Relaxed structures: La2Cu3GaGe4

In La2Cu3GaGe4, one Ge atom in 16 (site 1 of 3) was replaced by In or Pb. All runs used one cell of 40 atoms, in which the atoms and the lattice relaxed.

La2Cu3GaGe4 (P-4m2), relaxed in r2SCAN:
{"group": "P-4m2", "cell": {"a": 4.273, "c": 10.189}, "sites": [["Cu", "1a", 0, 0, 0], ["Cu", "2g", 0, 0.5, 0.6238], ["Ga", "1b", 0.5, 0.5, 0], ["Ge", "1c", 0.5, 0.5, 0.5], ["Ge", "1d", 0, 0, 0.5], ["Ge", "2g", 0, 0.5, 0.8601], ["La", "2g", 0, 0.5, 0.2548]]}

La2Cu3GaGe4 (P-4m2), relaxed in PBEsol:
{"group": "P-4m2", "cell": {"a": 4.243, "c": 10.055}, "sites": [["Cu", "1a", 0, 0, 0], ["Cu", "2g", 0, 0.5, 0.6237], ["Ga", "1b", 0.5, 0.5, 0], ["Ge", "1c", 0.5, 0.5, 0.5], ["Ge", "1d", 0, 0, 0.5], ["Ge", "2g", 0, 0.5, 0.8602], ["La", "2g", 0, 0.5, 0.2538]]}

La2Cu3GaGe4 (P-4m2), relaxed in r2SCAN+SOC:
{"group": "P-4m2", "cell": {"a": 4.273, "c": 10.19}, "sites": [["Cu", "1a", 0, 0, 0], ["Cu", "2g", 0, 0.5, 0.6238], ["Ga", "1b", 0.5, 0.5, 0], ["Ge", "1c", 0.5, 0.5, 0.5], ["Ge", "1d", 0, 0, 0.5], ["Ge", "2g", 0, 0.5, 0.8601], ["La", "2g", 0, 0.5, 0.2548]]}

La2Cu3GaGe4 (P-4m2), relaxed in HSE12:
{"group": "P-4m2", "cell": {"a": 4.234, "c": 10.417}, "sites": [["Cu", "1a", 0, 0, 0], ["Cu", "2g", 0, 0.5, 0.6273], ["Ga", "1b", 0.5, 0.5, 0], ["Ge", "1c", 0.5, 0.5, 0.5], ["Ge", "1d", 0, 0, 0.5], ["Ge", "2g", 0, 0.5, 0.859], ["La", "2g", 0, 0.5, 0.255]]}

La2Cu3GaGe4 (P-4m2), relaxed in HSE06:
{"group": "P-4m2", "cell": {"a": 4.242, "c": 10.397}, "sites": [["Cu", "1a", 0, 0, 0], ["Cu", "2g", 0, 0.5, 0.6269], ["Ga", "1b", 0.5, 0.5, 0], ["Ge", "1c", 0.5, 0.5, 0.5], ["Ge", "1d", 0, 0, 0.5], ["Ge", "2g", 0, 0.5, 0.8589], ["La", "2g", 0, 0.5, 0.2549]]}

In substituting for Ge (site 1 of 3) in La2Cu3GaGe4 (P-4m2), 1 in 16, relaxed in r2SCAN:
{"group": "I-4m2", "cell": {"a": 8.537, "c": 20.587}, "sites": [["Cu", "8g", 0.2497, 0.2497, 0], ["Cu", "8i", 0, 0.2392, 0.185], ["Cu", "8i", 0, 0.2501, 0.6876], ["Ga", "2a", 0, 0, 0], ["Ga", "2b", 0, 0, 0.5], ["Ga", "4f", 0, 0.5, 0.5001], ["Ge", "2d", 0, 0.5, 0.75], ["Ge", "4e", 0, 0, 0.2511], ["Ge", "8h", 0.2487, 0.2513, 0.25], ["Ge", "8i", 0, 0.2495, 0.0691], ["Ge", "8i", 0, 0.2507, 0.5696], ["In", "2c", 0, 0.5, 0.25], ["La", "8i", 0, 0.2473, 0.3753], ["La", "8i", 0, 0.2512, 0.8733]]}

In substituting for Ge (site 1 of 3) in La2Cu3GaGe4 (P-4m2), 1 in 16, relaxed in PBEsol:
{"group": "I-4m2", "cell": {"a": 8.47, "c": 20.348}, "sites": [["Cu", "8g", 0.2498, 0.2498, 0], ["Cu", "8i", 0, 0.239, 0.1851], ["Cu", "8i", 0, 0.2504, 0.6874], ["Ga", "2a", 0, 0, 0], ["Ga", "2b", 0, 0, 0.5], ["Ga", "4f", 0, 0.5, 0.5001], ["Ge", "2d", 0, 0.5, 0.75], ["Ge", "4e", 0, 0, 0.2514], ["Ge", "8h", 0.2491, 0.2509, 0.25], ["Ge", "8i", 0, 0.2498, 0.0693], ["Ge", "8i", 0, 0.2506, 0.5697], ["In", "2c", 0, 0.5, 0.25], ["La", "8i", 0, 0.2472, 0.3756], ["La", "8i", 0, 0.2511, 0.8738]]}

In substituting for Ge (site 1 of 3) in La2Cu3GaGe4 (P-4m2), 1 in 16, relaxed in r2SCAN+SOC:
{"group": "I-4m2", "cell": {"a": 8.534, "c": 20.595}, "sites": [["Cu", "8g", 0.2498, 0.2498, 0], ["Cu", "8i", 0, 0.2394, 0.1849], ["Cu", "8i", 0, 0.25, 0.6877], ["Ga", "2a", 0, 0, 0], ["Ga", "2b", 0, 0, 0.5], ["Ga", "4f", 0, 0.5, 0.5001], ["Ge", "2d", 0, 0.5, 0.75], ["Ge", "4e", 0, 0, 0.251], ["Ge", "8h", 0.2486, 0.2514, 0.25], ["Ge", "8i", 0, 0.2496, 0.0691], ["Ge", "8i", 0, 0.2506, 0.5697], ["In", "2c", 0, 0.5, 0.25], ["La", "8i", 0, 0.2473, 0.3752], ["La", "8i", 0, 0.2512, 0.8733]]}

In substituting for Ge (site 1 of 3) in La2Cu3GaGe4 (P-4m2), 1 in 16, relaxed in HSE12:
{"group": "I-4m2", "cell": {"a": 8.479, "c": 20.966}, "sites": [["Cu", "8g", 0.2498, 0.2498, 0], ["Cu", "8i", 0, 0.2401, 0.1837], ["Cu", "8i", 0, 0.25, 0.6862], ["Ga", "2a", 0, 0, 0], ["Ga", "2b", 0, 0, 0.5], ["Ga", "4f", 0, 0.5, 0.5001], ["Ge", "2d", 0, 0.5, 0.75], ["Ge", "4e", 0, 0, 0.2509], ["Ge", "8h", 0.249, 0.251, 0.25], ["Ge", "8i", 0, 0.2497, 0.0696], ["Ge", "8i", 0, 0.2504, 0.5702], ["In", "2c", 0, 0.5, 0.25], ["La", "8i", 0, 0.2478, 0.3746], ["La", "8i", 0, 0.2511, 0.8731]]}

In substituting for Ge (site 1 of 3) in La2Cu3GaGe4 (P-4m2), 1 in 16, relaxed in HSE06:
{"group": "I-4m2", "cell": {"a": 8.496, "c": 20.926}, "sites": [["Cu", "8g", 0.2498, 0.2498, 0], ["Cu", "8i", 0, 0.2398, 0.1839], ["Cu", "8i", 0, 0.2501, 0.6864], ["Ga", "2a", 0, 0, 0], ["Ga", "2b", 0, 0, 0.5], ["Ga", "4f", 0, 0.5, 0.5001], ["Ge", "2d", 0, 0.5, 0.75], ["Ge", "4e", 0, 0, 0.251], ["Ge", "8h", 0.249, 0.251, 0.25], ["Ge", "8i", 0, 0.2497, 0.0697], ["Ge", "8i", 0, 0.2505, 0.5702], ["In", "2c", 0, 0.5, 0.25], ["La", "8i", 0, 0.2477, 0.3748], ["La", "8i", 0, 0.2511, 0.8732]]}

Pb substituting for Ge (site 1 of 3) in La2Cu3GaGe4 (P-4m2), 1 in 16, relaxed in r2SCAN:
{"group": "I-4m2", "cell": {"a": 8.576, "c": 20.546}, "sites": [["Cu", "8g", 0.2497, 0.2497, 0], ["Cu", "8i", 0, 0.2333, 0.1851], ["Cu", "8i", 0, 0.2514, 0.6867], ["Ga", "2a", 0, 0, 0], ["Ga", "2b", 0, 0, 0.5], ["Ga", "4f", 0, 0.5, 0.0003], ["Ge", "2d", 0, 0.5, 0.75], ["Ge", "4e", 0, 0, 0.2525], ["Ge", "8h", 0.2469, 0.2531, 0.75], ["Ge", "8i", 0, 0.2494, 0.0691], ["Ge", "8i", 0, 0.2507, 0.5691], ["La", "8i", 0, 0.2468, 0.3754], ["La", "8i", 0, 0.2512, 0.8739], ["Pb", "2c", 0, 0.5, 0.25]]}

Pb substituting for Ge (site 1 of 3) in La2Cu3GaGe4 (P-4m2), 1 in 16, relaxed in PBEsol:
{"group": "I-4m2", "cell": {"a": 8.508, "c": 20.311}, "sites": [["Cu", "8g", 0.2498, 0.2498, 0], ["Cu", "8i", 0, 0.2333, 0.1851], ["Cu", "8i", 0, 0.2516, 0.6865], ["Ga", "2a", 0, 0, 0], ["Ga", "2b", 0, 0, 0.5], ["Ga", "4f", 0, 0.5, 0.0003], ["Ge", "2d", 0, 0.5, 0.75], ["Ge", "4e", 0, 0, 0.2529], ["Ge", "8h", 0.2469, 0.2531, 0.75], ["Ge", "8i", 0, 0.2497, 0.069], ["Ge", "8i", 0, 0.2507, 0.5691], ["La", "8i", 0, 0.2469, 0.3759], ["La", "8i", 0, 0.2511, 0.8744], ["Pb", "2c", 0, 0.5, 0.25]]}

Pb substituting for Ge (site 1 of 3) in La2Cu3GaGe4 (P-4m2), 1 in 16, relaxed in r2SCAN+SOC:
{"group": "I-4m2", "cell": {"a": 8.575, "c": 20.542}, "sites": [["Cu", "8g", 0.2497, 0.2497, 0], ["Cu", "8i", 0, 0.2335, 0.1852], ["Cu", "8i", 0, 0.2515, 0.6866], ["Ga", "2a", 0, 0, 0], ["Ga", "2b", 0, 0, 0.5], ["Ga", "4f", 0, 0.5, 0.0003], ["Ge", "2d", 0, 0.5, 0.75], ["Ge", "4e", 0, 0, 0.2525], ["Ge", "8h", 0.2465, 0.2535, 0.75], ["Ge", "8i", 0, 0.2495, 0.0692], ["Ge", "8i", 0, 0.2507, 0.569], ["La", "8i", 0, 0.2469, 0.3752], ["La", "8i", 0, 0.2512, 0.8739], ["Pb", "2c", 0, 0.5, 0.25]]}

Pb substituting for Ge (site 1 of 3) in La2Cu3GaGe4 (P-4m2), 1 in 16, relaxed in HSE12:
{"group": "I-4m2", "cell": {"a": 8.51, "c": 20.94}, "sites": [["Cu", "8g", 0.2498, 0.2498, 0], ["Cu", "8i", 0, 0.2341, 0.1839], ["Cu", "8i", 0, 0.2512, 0.6852], ["Ga", "2a", 0, 0, 0], ["Ga", "2b", 0, 0, 0.5], ["Ga", "4f", 0, 0.5, 0.0003], ["Ge", "2d", 0, 0.5, 0.75], ["Ge", "4e", 0, 0, 0.2522], ["Ge", "8h", 0.2463, 0.2537, 0.75], ["Ge", "8i", 0, 0.2497, 0.0697], ["Ge", "8i", 0, 0.2505, 0.5698], ["La", "8i", 0, 0.2474, 0.3748], ["La", "8i", 0, 0.2514, 0.8737], ["Pb", "2c", 0, 0.5, 0.25]]}

Pb substituting for Ge (site 1 of 3) in La2Cu3GaGe4 (P-4m2), 1 in 16, relaxed in HSE06:
{"group": "I-4m2", "cell": {"a": 8.527, "c": 20.9}, "sites": [["Cu", "8g", 0.2498, 0.2498, 0], ["Cu", "8i", 0, 0.2339, 0.184], ["Cu", "8i", 0, 0.2512, 0.6854], ["Ga", "2a", 0, 0, 0], ["Ga", "2b", 0, 0, 0.5], ["Ga", "4f", 0, 0.5, 0.0003], ["Ge", "2d", 0, 0.5, 0.75], ["Ge", "4e", 0, 0, 0.2524], ["Ge", "8h", 0.2463, 0.2537, 0.75], ["Ge", "8i", 0, 0.2496, 0.0697], ["Ge", "8i", 0, 0.2505, 0.5697], ["La", "8i", 0, 0.2473, 0.3751], ["La", "8i", 0, 0.2514, 0.8738], ["Pb", "2c", 0, 0.5, 0.25]]}
